Relaxed structures: Ba2CdWO6

In Ba2CdWO6, one Ba atom in 6 was replaced by Ca or Sr. All runs used one cell of 30 atoms, in which the atoms and the lattice relaxed.

Ba2CdWO6 (I4/m), relaxed in HSE06 (VASP):
{"group": "I4/m", "cell": {"a": 5.892, "c": 8.424}, "sites": [["Ba", "4d", 0, 0.5, 0.25], ["Cd", "2a", 0, 0, 0], ["O", "4e", 0, 0, 0.272], ["O", "8h", 0.1957, 0.7398, 0.5], ["W", "2b", 0, 0, 0.5]]}

Ba2CdWO6 (I4/m), relaxed in PBEsol (VASP):
{"group": "I4/m", "cell": {"a": 5.857, "c": 8.412}, "sites": [["Ba", "4d", 0, 0.5, 0.25], ["Cd", "2a", 0, 0, 0], ["O", "4e", 0, 0, 0.2707], ["O", "8h", 0.19, 0.7315, 0.5], ["W", "2b", 0, 0, 0.5]]}

Ca substituting for Ba in Ba2CdWO6 (I4/m), 1 in 6, relaxed in HSE06 (VASP) (doubtful: the result may have an error that comes from the set-up or the analysis):
30
Lattice="-5.8671 -0.0197 0.0125 -0.0197 -5.8742 -0.0246 -2.9506 2.9806 12.5361" pbc="T T T"
W -2.912 -2.946 0.038
O -1.273 -1.89 0.044
O -3.956 -1.353 0.127
Cd -5.847 -0.044 0.053
O -4.512 -3.974 0.235
O -2.602 -3.059 1.933
Ca -6.08 -3.115 2.04
Ba -2.953 0.033 2.105
O -6.081 0.367 2.256
O -4.922 -1.613 3.703
Cd -3.034 -2.908 4.125
W -5.918 -0.014 4.134
O -4.362 -4.789 4.167
O -1.619 -1.093 4.183
O -1.201 -4.337 4.36
O -5.702 -0.223 6.032
Ba -5.904 -2.928 6.229
Ba -2.937 0.048 6.275
O -3.118 -2.781 6.42
O -7.546 1.509 8.181
W -2.95 -2.9 8.334
O -7.356 -1.69 8.309
Cd -5.869 0.01 8.342
O -4.372 1.712 8.393
O -4.175 -1.459 8.535
O -2.797 -3.009 10.253
Ba -5.882 -2.943 10.385
Ba -2.938 0.024 10.478
O -5.996 0.115 10.661
O -4.792 -1.543 12.334

Ca substituting for Ba in Ba2CdWO6 (I4/m), 1 in 6, relaxed in PBEsol (VASP) (doubtful: the result may have an error that comes from the set-up or the analysis):
30
Lattice="-5.8398 -0.0234 0.0096 -0.0234 -5.8495 -0.0317 -2.9288 2.9816 12.4897" pbc="T T T"
W -2.897 -2.933 0.032
O -1.24 -1.893 0.042
O -3.926 -1.318 0.127
Cd -5.814 -0.04 0.051
O -4.52 -3.944 0.24
O -2.574 -3.058 1.933
Ca -6.045 -3.088 2.011
Ba -2.938 0.04 2.099
O -6.074 0.393 2.236
O -4.911 -1.627 3.648
O -4.328 -4.771 4.144
Cd -3.03 -2.891 4.105
W -5.893 -0.016 4.116
O -1.636 -1.088 4.171
O -1.209 -4.312 4.373
O -5.652 -0.25 6.017
Ba -5.875 -2.92 6.2
Ba -2.924 0.049 6.247
O -3.117 -2.745 6.378
O -7.528 1.467 8.133
W -2.933 -2.88 8.296
O -7.272 -1.708 8.266
Cd -5.836 0.014 8.303
O -4.388 1.738 8.361
O -4.121 -1.401 8.521
O -2.77 -3.005 10.223
Ba -5.852 -2.921 10.333
Ba -2.908 0.041 10.437
O -5.974 0.137 10.602
O -4.773 -1.547 12.266

Ca substituting for Ba in Ba2CdWO6 (I4/m), 1 in 6, relaxed in r2SCAN (VASP) (doubtful: the result may have an error that comes from the set-up or the analysis):
30
Lattice="-5.8788 -0.0203 0.0105 -0.0203 -5.8821 -0.0256 -2.952 2.9864 12.5534" pbc="T T T"
W -2.919 -2.952 0.039
O -1.279 -1.884 0.044
Cd -5.856 -0.041 0.048
O -3.98 -1.355 0.117
O -4.53 -3.988 0.241
O -2.608 -3.057 1.942
Ca -6.086 -3.115 2.049
Ba -2.961 0.027 2.104
O -6.089 0.363 2.248
O -4.922 -1.622 3.708
Cd -3.039 -2.911 4.132
W -5.928 -0.013 4.134
O -4.366 -4.787 4.169
O -1.622 -1.102 4.191
O -1.206 -4.332 4.35
O -5.718 -0.211 6.047
Ba -5.912 -2.933 6.233
Ba -2.939 0.05 6.287
O -3.114 -2.793 6.419
O -7.546 1.513 8.202
W -2.953 -2.903 8.344
O -7.369 -1.679 8.318
Cd -5.878 0.011 8.353
O -4.375 1.703 8.405
O -4.192 -1.46 8.533
O -2.807 -3.002 10.275
Ba -5.889 -2.945 10.397
Ba -2.939 0.024 10.49
O -6.003 0.105 10.666
O -4.793 -1.55 12.357

Sr substituting for Ba in Ba2CdWO6 (I4/m), 1 in 6, relaxed in HSE06 (VASP):
{"group": "I-4", "cell": {"a": 5.865, "c": 25.258}, "sites": [["Ba", "2d", 0, 0.5, 0.75], ["Ba", "4f", 0, 0.5, 0.0843], ["Ba", "4f", 0, 0.5, 0.5827], ["Cd", "2a", 0, 0, 0], ["Cd", "4e", 0, 0, 0.333], ["O", "4e", 0, 0, 0.0916], ["O", "4e", 0, 0, 0.2436], ["O", "4e", 0, 0, 0.4238], ["O", "8g", 0.182, 0.7272, 0.1697], ["O", "8g", 0.1845, 0.7303, 0.8337], ["O", "8g", 0.197, 0.7398, 0.4999], ["Sr", "2c", 0, 0.5, 0.25], ["W", "2b", 0, 0, 0.5], ["W", "4e", 0, 0, 0.1679]]}

Sr substituting for Ba in Ba2CdWO6 (I4/m), 1 in 6, relaxed in PBEsol (VASP):
{"group": "I-4", "cell": {"a": 5.831, "c": 25.222}, "sites": [["Ba", "2d", 0, 0.5, 0.75], ["Ba", "4f", 0, 0.5, 0.0845], ["Ba", "4f", 0, 0.5, 0.5827], ["Cd", "2a", 0, 0, 0], ["Cd", "4e", 0, 0, 0.3332], ["O", "4e", 0, 0, 0.0912], ["O", "4e", 0, 0, 0.244], ["O", "4e", 0, 0, 0.4234], ["O", "8g", 0.1785, 0.721, 0.1699], ["O", "8g", 0.1811, 0.724, 0.8339], ["O", "8g", 0.1908, 0.7311, 0.4998], ["Sr", "2c", 0, 0.5, 0.25], ["W", "2b", 0, 0, 0.5], ["W", "4e", 0, 0, 0.1678]]}

Sr substituting for Ba in Ba2CdWO6 (I4/m), 1 in 6, relaxed in r2SCAN (VASP):
{"group": "I-4", "cell": {"a": 5.877, "c": 25.29}, "sites": [["Ba", "2d", 0, 0.5, 0.75], ["Ba", "4f", 0, 0.5, 0.0843], ["Ba", "4f", 0, 0.5, 0.5827], ["Cd", "2a", 0, 0, 0], ["Cd", "4e", 0, 0, 0.3331], ["O", "4e", 0, 0, 0.0913], ["O", "4e", 0, 0, 0.2439], ["O", "4e", 0, 0, 0.4235], ["O", "8g", 0.1841, 0.7273, 0.1698], ["O", "8g", 0.1869, 0.7306, 0.8337], ["O", "8g", 0.1998, 0.7407, 0.4999], ["Sr", "2c", 0, 0.5, 0.25], ["W", "2b", 0, 0, 0.5], ["W", "4e", 0, 0, 0.1679]]}
